Crystal record: Hf4VS8Se2 (Cm)

The starting structure is that of HfS2 (P-3m1), with 1/5 of the Hf replaced by V and 1/5 of the S replaced by Se in one ordered arrangement.

We optimised the atoms and lattice with plane-wave r2SCAN+D3(BJ) in our DFT code, keeping the symmetry. We then ran the hybrid HSE06+D3(BJ) (our DFT code) and the hybrid HISS (our DFT code) on the result. For comparison we relaxed it with rVV10 (our DFT code).

Computing times, on virtual CPUs of a shared AMD EPYC server
Method | k-points | One run
r2SCAN+D3(BJ) (our DFT code) | 9×4×9 | 6.3 min on 16 CPUs
r2SCAN+D3(BJ) (VASP) | 9×4×9 | not given
rVV10 (our DFT code) | 9×4×9 | 4.4 min on 12 CPUs
HISS (our DFT code) | 4×2×4 | 3.8 min on 6 CPUs
HSE06+D3(BJ) (our DFT code) | 4×2×4 | 4.1 min on 6 CPUs
One run is the wall time to compute the 15-atom cell from scratch, at fixed geometry with those k-points, plus any analysis of its bands, orbitals and charges, which differs between methods. Semilocal runs correct the energies, forces and stresses of HISS (our DFT code) and HSE06+D3(BJ) (our DFT code) for a coarse k-mesh, and a single run's time leaves them out.

The formation energy's elemental references include the S8 molecule. HISS is a doubly range-separated hybrid on PBE, with exact exchange only at middle range. The HSE06+D3(BJ) k-mesh is coarse, which can put its gap about 0.05 eV off. The density of states is a broadened average over interpolated bands, and can be 20% or more from the value at the Fermi level itself. The spins were started parallel, and another order may lie lower.

The crystal is monoclinic (Cm). Its primitive cell in extended XYZ format, in Å:
15
Lattice="0 3.6206 0 -2.0236 0 8.3086 11.0432 -1.8103 -0.0184" pbc="T T T"
S 3.369 1.81 3.188
S -0.206 1.81 1.824
S 2.468 0 0.136
S 8.466 1.81 0.036
S 3.127 1.81 6.733
S 5.766 0 5.101
S 0.693 0 4.887
S 8.409 1.81 3.285
V 8.454 0 1.661
Se 5.972 0 1.399
Se 8.993 0 6.412
Hf 10.937 1.81 0.051
Hf 0.599 1.81 6.682
Hf 3.211 0 4.946
Hf 5.946 1.81 3.365

Property | r2SCAN+D3(BJ) | HSE06+D3(BJ) | rVV10 | HISS
Band gap (eV) | 0.20 | 0.80 | 0.00 | 1.22
Formation energy (eV/atom) | −1.634 | n/a | −1.437 | n/a
Spin moment per atom (μB) | 0.07 | 0.07 | 0.07 | 0.07
Volume per atom (Å³) | 22.14 | n/a | 22.51 | n/a
Density of states within 0.4 eV of E_F (states/eV per atom) | n/a | n/a | 0.29 | n/a

The r2SCAN+D3(BJ) gap is so narrow that the bands may be crossed or inverted.